Fe6AlGaB (P-6)

Fe6AlGaB was modelled from Fe6Al2B (P-62m) by replacing 50% of the Al by Ga in an ordered pattern.

PBEsol: plane-wave DFT (VASP), gave the structure
MACE-MPA-0: machine-learned potential, relaxed for itself
MS-B86bl: meta-GGA DFT (VASP), at the PBEsol geometry

Computing times, on virtual CPUs of a shared Intel Xeon server
Method | k-points | One run
PBEsol (VASP) | 6×6×12 | not given
MS-B86bl (VASP) | 6×6×12 | not given
r2SCAN (VASP) | 6×6×12 | not given
MACE-MPA-0 | n/a | under 1 s on 1 CPU
PBEsol+DMFT (w2dynamics) | 16×8×8 | 10 min on 8 CPUs
One run is the wall time to compute the 9-atom cell from scratch, at fixed geometry with those k-points, plus any analysis of its bands, orbitals and charges, which differs between methods. DMFT's k-points and times are for primitive cells, which can have fewer atoms, and one run covers its bands and all the iterations of its loop.

The anisotropy is the energy with the spins across an axis, as a mean over such directions, less that with them along it. Here that axis is the crystal's main axis of symmetry. It is the spin-orbit part alone, with no dipolar or shape energy, for a perfectly ordered crystal at 0 K, from the magnetic force theorem on a finer k-mesh than the one listed (in the first method, 12×12×23). In tests on 17 metals, PBEsol gave the measured sign for 16, but came within a factor of two for only 10. MS-B86bl is a meta-GGA “made simple”, meant for molecules on metals. Bulk Fe6AlGaB was computed with parallel spins. At its relaxed geometry under PBEsol, the lower of two antiparallel starts ends about 65 meV per magnetic atom higher, and no other order was tried.

Formation energy (eV/atom): PBEsol gives −0.211, MACE-MPA-0 gives −0.172
Spin moment per atom (μB): PBEsol gives 1.35, MS-B86bl gives 1.50
Volume per atom (Å³): PBEsol gives 10.96, MACE-MPA-0 gives 11.45
Magnetocrystalline anisotropy (positive for an easy axis), in meV/atom: PBEsol gives −0.069

It has no band gap in PBEsol, and the states at the Fermi level are mainly Fe d. Dynamical mean-field theory (PBEsol+DMFT in w2dynamics; U = 6.6 eV and J = 0.82 eV on Fe d) describes the paramagnet at 600 K. Such results depend on U and J. The paramagnet is a bad metal, in which d electrons of Fe scatter too strongly to form quasiparticles, so it has no mass enhancement. It has unscreened d moments of up to 1.6 μB.

At 0 K, MACE-MPA-0 finds no imaginary vibration in a supercell of 18 atoms.

{"space_group": "P-6 (No. 174)", "abc_angstrom": [6.352, 6.352, 2.825], "angles": [90, 90, 120], "sites": [["B", "1b", 0, 0, 0.5], ["Ga", "1e", 0.6667, 0.3333, 0], ["Al", "1c", 0.3333, 0.6667, 0], ["Fe", "3j", 0.2375, 0.2378, 0], ["Fe", "3k", 0.3684, 0.0002, 0.5]]}